Relaxed structures: Zr2In

One point defect at a time was put into Zr2In: Zr vacancy (14-fold site); In vacancy; H interstitial. The perfect cell has 36 atoms. Its lattice was held, and the atoms relaxed.

A neutral Zr vacancy (14-fold site) in Zr2In (P63/mmc), 36-atom cell, relaxed in r2SCAN:
{"group": "P-31m", "cell": {"a": 8.766, "c": 12.1}, "sites": [["In", "6k", 0, 0.3362, 0.372], ["In", "6k", 0, 0.3558, 0.8724], ["Zr", "1b", 0, 0, 0.5], ["Zr", "2c", "1/3", "2/3", 0], ["Zr", "2d", "1/3", "2/3", 0.5], ["Zr", "2e", 0, 0, 0.2578], ["Zr", "4h", "1/3", "2/3", 0.2485], ["Zr", "6k", 0, 0.3066, 0.1185], ["Zr", "6k", 0, 0.33, 0.6241]]}

A neutral Zr vacancy (14-fold site) in Zr2In (P63/mmc), 36-atom cell, relaxed in PBEsol:
{"group": "P-31m", "cell": {"a": 8.678, "c": 11.935}, "sites": [["In", "6k", 0, 0.3356, 0.3711], ["In", "6k", 0, 0.3617, 0.8723], ["Zr", "1b", 0, 0, 0.5], ["Zr", "2c", "1/3", "2/3", 0], ["Zr", "2d", "1/3", "2/3", 0.5], ["Zr", "2e", 0, 0, 0.2583], ["Zr", "4h", "1/3", "2/3", 0.2478], ["Zr", "6k", 0, 0.2989, 0.1174], ["Zr", "6k", 0, 0.3302, 0.6237]]}

A neutral In vacancy in Zr2In (P63/mmc), 36-atom cell, relaxed in r2SCAN:
{"group": "P-62m", "cell": {"a": 8.766, "c": 12.1}, "sites": [["In", "1b", 0, 0, 0.5], ["In", "2c", "1/3", "2/3", 0], ["In", "2d", "1/3", "2/3", 0.5], ["In", "6i", 0, 0.3282, 0.2489], ["Zr", "2e", 0, 0, 0.2179], ["Zr", "3f", 0, 0.2333, 0], ["Zr", "3g", 0, 0.3326, 0.5], ["Zr", "4h", "1/3", "2/3", 0.2577], ["Zr", "6i", 0, 0.6452, 0.1291], ["Zr", "6i", 0, 0.6659, 0.3743]]}

A neutral In vacancy in Zr2In (P63/mmc), 36-atom cell, relaxed in PBEsol:
{"group": "P-62m", "cell": {"a": 8.678, "c": 11.935}, "sites": [["In", "1b", 0, 0, 0.5], ["In", "2c", "1/3", "2/3", 0], ["In", "2d", "1/3", "2/3", 0.5], ["In", "6i", 0, 0.3288, 0.2485], ["Zr", "2e", 0, 0, 0.2198], ["Zr", "3f", 0, 0.2355, 0], ["Zr", "3g", 0, 0.333, 0.5], ["Zr", "4h", "1/3", "2/3", 0.2565], ["Zr", "6i", 0, 0.6476, 0.1291], ["Zr", "6i", 0, 0.6668, 0.3742]]}

A neutral H interstitial in Zr2In (P63/mmc), 36-atom cell, relaxed in r2SCAN:
37
Lattice="7.5916 4.383 0 7.5916 -4.383 0 0 0 -12.0997" pbc="T T T"
In 5.129 -2.903 -10.587
Zr 2.581 -1.475 -10.588
Zr 7.677 -1.475 -10.588
In 2.615 1.452 -10.592
In 7.643 1.452 -10.592
Zr 5.129 2.948 -10.589
Zr 0.062 -0.013 -9.073
Zr 5.129 0.009 -9.132
Zr 10.197 -0.013 -9.073
In 7.698 -1.49 -7.562
H 5.14 -1.111 -7.562
Zr 2.607 1.437 -7.562
Zr 7.652 1.438 -7.562
Zr 12.721 1.387 -7.562
In 5.129 2.869 -7.562
In 10.154 2.894 -7.562
Zr 0.062 -0.013 -6.052
Zr 10.197 -0.013 -6.052
Zr 5.129 0.009 -5.993
In 5.129 -2.903 -4.538
Zr 2.581 -1.475 -4.537
Zr 7.677 -1.475 -4.537
In 2.615 1.452 -4.533
In 7.643 1.452 -4.533
Zr 5.129 2.948 -4.536
Zr 0.067 -0.005 -3.024
Zr 5.129 -0.018 -3.025
Zr 10.191 -0.005 -3.024
Zr 5.129 -2.933 -1.512
In 2.601 -1.463 -1.512
In 7.657 -1.463 -1.512
Zr 2.59 1.461 -1.512
Zr 7.667 1.461 -1.512
In 5.129 2.911 -1.512
Zr 0.067 -0.005 -0.001
Zr 5.129 -0.018 0
Zr 10.191 -0.005 -0.001

A neutral H interstitial in Zr2In (P63/mmc), 36-atom cell, relaxed in PBEsol:
37
Lattice="7.515 4.3388 0 7.515 -4.3388 0 0 0 -11.9347" pbc="T T T"
In 5.077 -2.867 -10.44
Zr 2.549 -1.463 -10.444
Zr 7.606 -1.463 -10.445
In 2.592 1.434 -10.448
In 7.562 1.434 -10.448
Zr 5.077 2.926 -10.444
Zr 5.077 0.017 -9.012
Zr 0.065 -0.015 -8.949
Zr 10.09 -0.015 -8.949
In 2.555 -1.47 -7.459
In 7.602 -1.471 -7.459
H 5.094 -1.106 -7.459
Zr 2.571 1.429 -7.459
Zr 7.585 1.43 -7.459
Zr 12.592 1.353 -7.459
In 5.078 2.828 -7.459
Zr 0.065 -0.015 -5.97
Zr 10.09 -0.015 -5.97
Zr 5.077 0.017 -5.907
In 5.077 -2.867 -4.478
Zr 2.549 -1.463 -4.474
Zr 7.606 -1.463 -4.474
In 2.592 1.434 -4.47
In 7.562 1.434 -4.47
Zr 5.077 2.926 -4.475
Zr 0.066 -0.003 -2.982
Zr 5.077 -0.02 -2.98
Zr 10.089 -0.003 -2.982
Zr 5.077 -2.907 -1.492
In 2.576 -1.446 -1.492
In 7.579 -1.446 -1.492
Zr 2.561 1.449 -1.492
Zr 7.593 1.449 -1.492
In 5.077 2.879 -1.492
Zr 0.066 -0.003 -0.002
Zr 5.077 -0.02 -0.004
Zr 10.089 -0.003 -0.002
